Tetragonal RuAl8 from first principles

The starting structure is a calculated one from the Alexandria database (agm003266729).

How was it computed?
r2SCAN: meta-GGA DFT (our DFT code), gave the structure
PBEsol: plane-wave DFT (our DFT code), relaxed for itself
PET-OMat-S: machine-learned potential, relaxed for itself

Computing times, on virtual CPUs of a shared AMD EPYC server
Method | k-points | One run
r2SCAN (our DFT code) | 8×8×8 | 48 s on 1 CPU
r2SCAN (VASP) | 8×8×8 | not given
PBEsol (our DFT code) | 8×8×8 | 21 s on 1 CPU
r2SCAN-L (VASP) | 8×8×8 | not given
r2SCAN+SOC (our DFT code) | 8×8×8 | 49 s on 1 CPU
HSE06 (our DFT code) | 8×8×8 | 99 s on 6 CPUs
HSE12s (our DFT code) | 8×8×8 | 36 s on 6 CPUs
PET-OMat-S | n/a | under 1 s on 1 CPU
PBEsol+DMFT (w2dynamics) | 10×10×10 | not given
One run is the wall time to compute the 9-atom cell from scratch, at fixed geometry with those k-points, plus any analysis of its bands, orbitals and charges, which differs between methods. DMFT's k-points and times are for primitive cells, which can have fewer atoms, and one run covers its bands and all the iterations of its loop.

The density of states is a broadened average over interpolated bands, and can be 20% or more from the value at the Fermi level itself.

Where are the atoms?
data_RuAl8
_symmetry_space_group_name_H-M 'I4/mmm'
_symmetry_Int_Tables_number 139
_cell_length_a 8.373
_cell_length_b 8.373
_cell_length_c 3.906
_cell_angle_alpha 90
_cell_angle_beta 90
_cell_angle_gamma 90
loop_
_atom_site_label
_atom_site_fract_x
_atom_site_fract_y
_atom_site_fract_z
Al1 0.3406 0.3406 0
Al2 0 0.3246 0
Ru1 0 0 0

What does the calculation predict?
Property | r2SCAN | PBEsol | PET-OMat-S
Formation energy (eV/atom) | −0.180 | −0.159 | −0.157
Volume per atom (Å³) | 15.21 | 15.30 | 15.60
Density of states at E_F (states/eV per atom) | 0.41 | 0.43 | n/a
Highest phonon at Γ (cm⁻¹) | n/a | 352 | 347

It has no band gap in r2SCAN. It has none in HSE06 or HSE12s either. Dynamical mean-field theory (PBEsol+DMFT in w2dynamics; U = 4.7 eV and J = 0.62 eV on Ru d) describes the paramagnet at 600 K. Such results depend on U and J. The paramagnet is a Fermi liquid. It has a mass enhancement of 1.0 and no large unscreened d moment.

What is known of its stability?
At 0 K, PBEsol finds it unstable against strain.